Relaxed structures: TaWN

Films of TaWN with (11-20) faces were cut to different thicknesses. Each has the bulk's composition, and bare surfaces. The in-plane lattice was held at the bulk's, and all atoms relaxed.

The (11-20) surface of TaWN (P3m1), 4.6 Å film, relaxed in r2SCAN (VASP):
9
Lattice="4.8305 0 0 0 5.252 0 0 0 16.0446" pbc="T T F"
N 0.016 2.634 6.472
Ta 3.615 4.221 6.597
W 1.208 1.024 6.803
Ta 3.559 1.737 8.022
W 1.37 3.614 8.022
N 4.714 5.152 8.022
W 1.208 1.024 9.241
Ta 3.615 4.221 9.448
N 0.016 2.634 9.572

The (11-20) surface of TaWN (P3m1), 4.6 Å film, relaxed in PBEsol (VASP):
9
Lattice="4.7315 0 0 0 5.274 0 0 0 16.0446" pbc="T T F"
N 0.019 2.641 6.458
Ta 3.543 4.265 6.608
W 1.172 1.009 6.782
Ta 3.489 1.759 8.022
W 1.313 3.585 8.022
N 4.656 5.195 8.022
W 1.172 1.009 9.263
Ta 3.543 4.265 9.436
N 0.019 2.641 9.587

The (11-20) surface of TaWN (P3m1), 6.1 Å film, relaxed in r2SCAN (VASP):
12
Lattice="4.8305 0 0 0 5.252 0 0 0 17.5669" pbc="T T F"
N 0.082 2.581 6.454
Ta 3.469 4.06 6.503
W 1.36 1.126 6.964
N 4.607 5.181 7.607
W 1.296 3.702 7.878
Ta 3.677 1.732 8.105
Ta 3.677 4.358 9.462
W 1.296 1.076 9.689
N 4.607 2.555 9.96
W 1.36 3.752 10.603
Ta 3.469 1.434 11.064
N 0.082 5.207 11.113

The (11-20) surface of TaWN (P3m1), 6.1 Å film, relaxed in PBEsol (VASP):
12
Lattice="4.7315 0 0 0 5.274 0 0 0 17.5669" pbc="T T F"
N 0.082 2.586 6.435
Ta 3.414 4.085 6.483
W 1.313 1.114 6.93
N 4.511 5.208 7.636
W 1.262 3.703 7.874
Ta 3.612 1.763 8.12
Ta 3.612 4.4 9.447
W 1.262 1.066 9.693
N 4.511 2.571 9.931
W 1.313 3.751 10.637
Ta 3.414 1.448 11.083
N 0.082 5.223 11.132

The (11-20) surface of TaWN (P3m1), 7.6 Å film, relaxed in r2SCAN (VASP):
15
Lattice="4.8305 0 0 0 5.252 0 0 0 19.0892" pbc="T T F"
N 0.039 2.621 6.479
Ta 3.555 4.229 6.645
W 1.262 1.038 6.808
W 1.325 3.585 7.933
Ta 3.546 1.709 7.952
N 4.809 5.217 7.999
W 1.178 0.932 9.545
N 4.8 2.599 9.545
Ta 3.593 4.311 9.545
Ta 3.546 1.709 11.137
N 4.809 5.217 11.09
W 1.325 3.585 11.157
W 1.262 1.038 12.281
Ta 3.555 4.229 12.445
N 0.039 2.621 12.61

The (11-20) surface of TaWN (P3m1), 7.6 Å film, relaxed in PBEsol (VASP):
15
Lattice="4.7315 0 0 0 5.274 0 0 0 19.0892" pbc="T T F"
N 0.028 2.64 6.407
Ta 3.516 4.25 6.644
W 1.202 1.048 6.788
Ta 3.501 1.753 7.974
W 1.245 3.527 7.997
N 0.005 5.243 7.996
W 1.18 0.874 9.545
N 4.718 2.636 9.545
Ta 3.496 4.397 9.545
Ta 3.501 1.753 11.115
W 1.245 3.527 11.092
N 0.005 5.243 11.093
W 1.202 1.048 12.301
Ta 3.516 4.25 12.445
N 0.028 2.64 12.682
